Relaxed structures: CaLaNiCu

A uniaxial stress strained CaLaNiCu along [001]. Positive strain is tensile. Indices refer to the conventional cell of the ordered crystal (Amm2). The atoms and the rest of the lattice relaxed, so that the only stress is the imposed one.

CaLaNiCu (Amm2), relaxed in HSEsol:
{"group": "Amm2", "cell": {"a": 4.13, "b": 3.926, "c": 11.26}, "sites": [["Ca", "2a", 0, 0, 0.9986], ["Cu", "2b", 0.5, 0, 0.5752], ["La", "2b", 0.5, 0, 0.2723], ["Ni", "2a", 0, 0, 0.7121]]}

CaLaNiCu (Amm2), -1.5% uniaxial strain along [001], relaxed in r2SCAN:
{"group": "Amm2", "cell": {"a": 4.159, "b": 4.027, "c": 11.031}, "sites": [["Ca", "2a", 0, 0, 0.9988], ["Cu", "2b", 0.5, 0, 0.5769], ["La", "2b", 0.5, 0, 0.2758], ["Ni", "2a", 0, 0, 0.7066]]}

CaLaNiCu (Amm2), -1.5% uniaxial strain along [001], relaxed in PBEsol:
{"group": "Amm2", "cell": {"a": 4.12, "b": 3.955, "c": 10.853}, "sites": [["Ca", "2a", 0, 0, 0.998], ["Cu", "2b", 0.5, 0, 0.575], ["La", "2b", 0.5, 0, 0.276], ["Ni", "2a", 0, 0, 0.7091]]}

CaLaNiCu (Amm2), -1.5% uniaxial strain along [001], relaxed in HSEsol:
{"group": "Amm2", "cell": {"a": 4.153, "b": 3.941, "c": 11.094}, "sites": [["Ca", "2a", 0, 0, 0.9987], ["Cu", "2b", 0.5, 0, 0.5744], ["La", "2b", 0.5, 0, 0.2732], ["Ni", "2a", 0, 0, 0.7118]]}

CaLaNiCu (Amm2), -3% uniaxial strain along [001], relaxed in r2SCAN:
{"group": "Amm2", "cell": {"a": 4.183, "b": 4.045, "c": 10.863}, "sites": [["Ca", "2a", 0, 0, 0.9986], ["Cu", "2b", 0.5, 0, 0.5765], ["La", "2b", 0.5, 0, 0.2767], ["Ni", "2a", 0, 0, 0.7063]]}

CaLaNiCu (Amm2), -3% uniaxial strain along [001], relaxed in PBEsol:
{"group": "Amm2", "cell": {"a": 4.144, "b": 3.972, "c": 10.688}, "sites": [["Ca", "2a", 0, 0, 0.9979], ["Cu", "2b", 0.5, 0, 0.5746], ["La", "2b", 0.5, 0, 0.2768], ["Ni", "2a", 0, 0, 0.7088]]}

CaLaNiCu (Amm2), -3% uniaxial strain along [001], relaxed in HSEsol:
{"group": "Amm2", "cell": {"a": 4.175, "b": 3.959, "c": 10.925}, "sites": [["Ca", "2a", 0, 0, 0.9987], ["Cu", "2b", 0.5, 0, 0.5738], ["La", "2b", 0.5, 0, 0.2739], ["Ni", "2a", 0, 0, 0.7117]]}

CaLaNiCu (Amm2), -4.5% uniaxial strain along [001], relaxed in r2SCAN:
{"group": "Amm2", "cell": {"a": 4.208, "b": 4.065, "c": 10.695}, "sites": [["Ca", "2a", 0, 0, 0.9984], ["Cu", "2b", 0.5, 0, 0.5764], ["La", "2b", 0.5, 0, 0.2775], ["Ni", "2a", 0, 0, 0.7058]]}

CaLaNiCu (Amm2), -4.5% uniaxial strain along [001], relaxed in PBEsol:
{"group": "Amm2", "cell": {"a": 4.169, "b": 3.99, "c": 10.523}, "sites": [["Ca", "2a", 0, 0, 0.9978], ["Cu", "2b", 0.5, 0, 0.5744], ["La", "2b", 0.5, 0, 0.2776], ["Ni", "2a", 0, 0, 0.7083]]}

CaLaNiCu (Amm2), -4.5% uniaxial strain along [001], relaxed in HSEsol:
{"group": "Amm2", "cell": {"a": 4.201, "b": 3.974, "c": 10.756}, "sites": [["Ca", "2a", 0, 0, 0.9987], ["Cu", "2b", 0.5, 0, 0.5734], ["La", "2b", 0.5, 0, 0.2747], ["Ni", "2a", 0, 0, 0.7114]]}

CaLaNiCu (Amm2), -4.5% uniaxial strain along [001], relaxed in HSE06:
{"group": "Amm2", "cell": {"a": 4.256, "b": 4.026, "c": 10.928}, "sites": [["Ca", "2a", 0, 0, 0.9987], ["Cu", "2b", 0.5, 0, 0.5734], ["La", "2b", 0.5, 0, 0.2745], ["Ni", "2a", 0, 0, 0.7115]]}

CaLaNiCu (Amm2), -4.5% uniaxial strain along [001], other dimensions held, relaxed in r2SCAN:
{"group": "Amm2", "cell": {"a": 4.136, "b": 4.01, "c": 10.695}, "sites": [["Ca", "2a", 0, 0, 0.998], ["Cu", "2b", 0.5, 0, 0.5749], ["La", "2b", 0.5, 0, 0.2779], ["Ni", "2a", 0, 0, 0.7074]]}

CaLaNiCu (Amm2), -4.5% uniaxial strain along [001], other dimensions held, relaxed in PBEsol:
{"group": "Amm2", "cell": {"a": 4.098, "b": 3.94, "c": 10.523}, "sites": [["Ca", "2a", 0, 0, 0.9974], ["Cu", "2b", 0.5, 0, 0.573], ["La", "2b", 0.5, 0, 0.2779], ["Ni", "2a", 0, 0, 0.7098]]}

CaLaNiCu (Amm2), -4.5% uniaxial strain along [001], other dimensions held, relaxed in HSEsol:
{"group": "Amm2", "cell": {"a": 4.128, "b": 3.927, "c": 10.756}, "sites": [["Ca", "2a", 0, 0, 0.9982], ["Cu", "2b", 0.5, 0, 0.5723], ["La", "2b", 0.5, 0, 0.2748], ["Ni", "2a", 0, 0, 0.7128]]}
